Relaxed structures: SnS2

In SnS2, every S atom was replaced by O, Se or Te. Each began in the structure of SnS2, and the atoms and the lattice relaxed within its symmetry.

SnO2 (P63mc), relaxed in PBE+D3(BJ) (VASP):
{"group": "P6_3mc", "cell": {"a": 3.232, "c": 8.804}, "sites": [["O", "2a", 0, 0, 0.0114], ["O", "2b", "1/3", "2/3", 0.239], ["Sn", "2b", "1/3", "2/3", 0.6246]]}
